Relaxed structures: Si8C7Ge

In Si8C7Ge, every Si atom was replaced by Sn or Pb. Each began in the structure of Si8C7Ge, and the atoms and the lattice relaxed within its symmetry.

Si8C7Ge (P3m1), unstable to distortion according to a learned potential, relaxed in LDA (SIESTA):
{"group": "P3m1", "cell": {"a": 3.051, "c": 23.055}, "sites": [["C", "1a", 0, 0, 0.0623], ["C", "1a", 0, 0, 0.6259], ["C", "1b", "1/3", "2/3", 0.7348], ["C", "1b", "1/3", "2/3", 0.9532], ["C", "1c", "2/3", "1/3", 0.1715], ["C", "1c", "2/3", "1/3", 0.5168], ["C", "1c", "2/3", "1/3", 0.8443], ["Ge", "1b", "1/3", "2/3", 0.3071], ["Si", "1a", 0, 0, 0.5442], ["Si", "1a", 0, 0, 0.9808], ["Si", "1b", "1/3", "2/3", 0.199], ["Si", "1b", "1/3", "2/3", 0.6533], ["Si", "1b", "1/3", "2/3", 0.8717], ["Si", "1c", "2/3", "1/3", 0.0898], ["Si", "1c", "2/3", "1/3", 0.4347], ["Si", "1c", "2/3", "1/3", 0.7625]]}

Sn8C7Ge (P3m1), relaxed in LDA (SIESTA):
{"group": "P3m1", "cell": {"a": 3.606, "c": 24.342}, "sites": [["C", "1a", 0, 0, 0.0816], ["C", "1a", 0, 0, 0.6059], ["C", "1b", "1/3", "2/3", 0.7248], ["C", "1b", "1/3", "2/3", 0.9627], ["C", "1c", "2/3", "1/3", 0.2008], ["C", "1c", "2/3", "1/3", 0.4871], ["C", "1c", "2/3", "1/3", 0.844], ["Ge", "1b", "1/3", "2/3", 0.3378], ["Sn", "1a", 0, 0, 0.5164], ["Sn", "1a", 0, 0, 0.9916], ["Sn", "1b", "1/3", "2/3", 0.2296], ["Sn", "1b", "1/3", "2/3", 0.6352], ["Sn", "1b", "1/3", "2/3", 0.8729], ["Sn", "1c", "2/3", "1/3", 0.1103], ["Sn", "1c", "2/3", "1/3", 0.3973], ["Sn", "1c", "2/3", "1/3", 0.7541]]}

Pb8C7Ge (P3m1), unstable to distortion according to a learned potential, relaxed in LDA (SIESTA):
{"group": "P3m1", "cell": {"a": 3.78, "c": 25.635}, "sites": [["C", "1a", 0, 0, 0.0809], ["C", "1a", 0, 0, 0.6065], ["C", "1b", "1/3", "2/3", 0.725], ["C", "1b", "1/3", "2/3", 0.9623], ["C", "1c", "2/3", "1/3", 0.1997], ["C", "1c", "2/3", "1/3", 0.487], ["C", "1c", "2/3", "1/3", 0.8441], ["Ge", "1b", "1/3", "2/3", 0.3385], ["Pb", "1a", 0, 0, 0.5173], ["Pb", "1a", 0, 0, 0.9911], ["Pb", "1b", "1/3", "2/3", 0.2288], ["Pb", "1b", "1/3", "2/3", 0.6359], ["Pb", "1b", "1/3", "2/3", 0.8728], ["Pb", "1c", "2/3", "1/3", 0.1095], ["Pb", "1c", "2/3", "1/3", 0.3984], ["Pb", "1c", "2/3", "1/3", 0.7543]]}
